Relaxed structures: GaAl4P5

Biaxial strain was applied to GaAl4P5 in the (110) plane. Positive strain is tensile. Indices refer to the conventional cell of the ordered crystal (I-4). On the cubic axes of the simpler crystal in which Al and Ga aren't told apart, (110) is of the type {210}. The atoms and the rest of the lattice relaxed, so that the only stress is the imposed one.

GaAl4P5 (I-4), relaxed in TM (VASP):
{"group": "I-4", "cell": {"a": 8.609, "c": 5.446}, "sites": [["Al", "8g", 0.1, 0.2998, 0.9998], ["Ga", "2b", 0, 0, 0.5], ["P", "2d", 0, 0.5, 0.75], ["P", "8g", 0.1, 0.7998, 0.25]]}

GaAl4P5 (I-4), -0.5% biaxial strain in the (110) plane, relaxed in r2SCAN (our DFT code):
{"group": "C2", "cell": {"a": 12.179, "b": 5.447, "c": 8.638, "beta": 134.67}, "sites": [["Al", "4c", 0.1, 0.9994, 0.8002], ["Al", "4c", 0.2002, 0.4998, 0.6002], ["Ga", "2a", 0, 0.4996, 0], ["P", "2b", 0, 0.7504, 0.5], ["P", "4c", 0.0999, 0.2507, 0.2998], ["P", "4c", 0.2, 0.7501, 0.1]]}

GaAl4P5 (I-4), -0.5% biaxial strain in the (110) plane, relaxed in PBEsol (our DFT code):
{"group": "C2", "cell": {"a": 12.159, "b": 5.438, "c": 8.624, "beta": 134.66}, "sites": [["Al", "4c", 0.1, 0.9995, 0.8003], ["Al", "4c", 0.2003, 0.4996, 0.6002], ["Ga", "2a", 0, 0.4996, 0], ["P", "2b", 0, 0.7504, 0.5], ["P", "4c", 0.0998, 0.2511, 0.2995], ["P", "4c", 0.1997, 0.7498, 0.0999]]}

GaAl4P5 (I-4), -0.5% biaxial strain in the (110) plane, relaxed in TM (VASP):
{"group": "C2", "cell": {"a": 12.115, "b": 5.419, "c": 8.594, "beta": 134.65}, "sites": [["Al", "4c", 0.1, 0.9993, 0.8002], ["Al", "4c", 0.2002, 0.4997, 0.6001], ["Ga", "2a", 0, 0.4997, 0], ["P", "2b", 0, 0.7504, 0.5], ["P", "4c", 0.1, 0.2505, 0.3001], ["P", "4c", 0.2002, 0.7504, 0.1001]]}

GaAl4P5 (I-4), +0.5% biaxial strain in the (110) plane, relaxed in r2SCAN (our DFT code):
{"group": "C2", "cell": {"a": 12.194, "b": 5.501, "c": 8.648, "beta": 134.67}, "sites": [["Al", "4c", 0.1, 0.0005, 0.8002], ["Al", "4c", 0.2002, 0.5002, 0.6002], ["Ga", "2a", 0, 0.5003, 0], ["P", "2b", 0, 0.2496, 0.5], ["P", "4c", 0.0999, 0.7493, 0.2999], ["P", "4c", 0.2, 0.25, 0.1]]}

GaAl4P5 (I-4), +0.5% biaxial strain in the (110) plane, relaxed in PBEsol (our DFT code):
{"group": "C2", "cell": {"a": 12.17, "b": 5.492, "c": 8.632, "beta": 134.65}, "sites": [["Al", "4c", 0.1, 0.0005, 0.8002], ["Al", "4c", 0.2003, 0.5003, 0.6003], ["Ga", "2a", 0, 0.5004, 0], ["P", "2b", 0, 0.2496, 0.5], ["P", "4c", 0.0998, 0.7489, 0.2996], ["P", "4c", 0.1998, 0.2503, 0.0999]]}

GaAl4P5 (I-4), +0.5% biaxial strain in the (110) plane, relaxed in TM (VASP):
{"group": "C2", "cell": {"a": 12.122, "b": 5.474, "c": 8.599, "beta": 134.64}, "sites": [["Al", "4c", 0.1, 0.0006, 0.8002], ["Al", "4c", 0.2002, 0.5001, 0.6002], ["Ga", "2a", 0, 0.5009, 0], ["P", "2b", 0, 0.2494, 0.5], ["P", "4c", 0.1001, 0.7495, 0.3004], ["P", "4c", 0.2001, 0.2496, 0.1001]]}

GaAl4P5 (I-4), +1% biaxial strain in the (110) plane, relaxed in r2SCAN (our DFT code):
{"group": "C2", "cell": {"a": 12.149, "b": 5.529, "c": 8.641, "beta": 134.33}, "sites": [["Al", "4c", 0.1, 0.0009, 0.8002], ["Al", "4c", 0.2002, 0.5005, 0.6002], ["Ga", "2a", 0, 0.5007, 0], ["P", "2b", 0, 0.2493, 0.5], ["P", "4c", 0.0999, 0.749, 0.3], ["P", "4c", 0.2, 0.2496, 0.1]]}

GaAl4P5 (I-4), +1% biaxial strain in the (110) plane, relaxed in PBEsol (our DFT code):
{"group": "C2", "cell": {"a": 12.121, "b": 5.519, "c": 8.622, "beta": 134.3}, "sites": [["Al", "4c", 0.1, 0.0009, 0.8002], ["Al", "4c", 0.2003, 0.5007, 0.6003], ["Ga", "2a", 0, 0.5007, 0], ["P", "2b", 0, 0.2492, 0.5], ["P", "4c", 0.0998, 0.7485, 0.2996], ["P", "4c", 0.1998, 0.2499, 0.0998]]}

GaAl4P5 (I-4), +1% biaxial strain in the (110) plane, relaxed in TM (VASP):
{"group": "C2", "cell": {"a": 12.073, "b": 5.501, "c": 8.589, "beta": 134.29}, "sites": [["Al", "4c", 0.1, 0.001, 0.8001], ["Al", "4c", 0.2002, 0.5006, 0.6002], ["Ga", "2a", 0, 0.5009, 0], ["P", "2b", 0, 0.2491, 0.5], ["P", "4c", 0.1, 0.7491, 0.3003], ["P", "4c", 0.2002, 0.2492, 0.1001]]}

GaAl4P5 (I-4), +1% biaxial strain in the (110) plane, other dimensions held, relaxed in r2SCAN (our DFT code):
{"group": "C2", "cell": {"a": 12.24, "b": 5.529, "c": 8.699, "beta": 134.71}, "sites": [["Al", "4c", 0.1, 0.9996, 0.3998], ["Al", "4c", 0.2002, 0.4993, 0.8002], ["Ga", "2a", 0, 0.4995, 0], ["P", "2b", 0, 0.2505, 0.5], ["P", "4c", 0.1, 0.7503, 0.9], ["P", "4c", 0.2, 0.2508, 0.3]]}

GaAl4P5 (I-4), +1% biaxial strain in the (110) plane, other dimensions held, relaxed in PBEsol (our DFT code):
{"group": "C2", "cell": {"a": 12.22, "b": 5.519, "c": 8.684, "beta": 134.71}, "sites": [["Al", "4c", 0.1, 0.9995, 0.3997], ["Al", "4c", 0.2003, 0.4993, 0.8002], ["Ga", "2a", 0, 0.4995, 0], ["P", "2b", 0, 0.2506, 0.5], ["P", "4c", 0.0999, 0.7499, 0.9001], ["P", "4c", 0.1998, 0.2512, 0.2996]]}
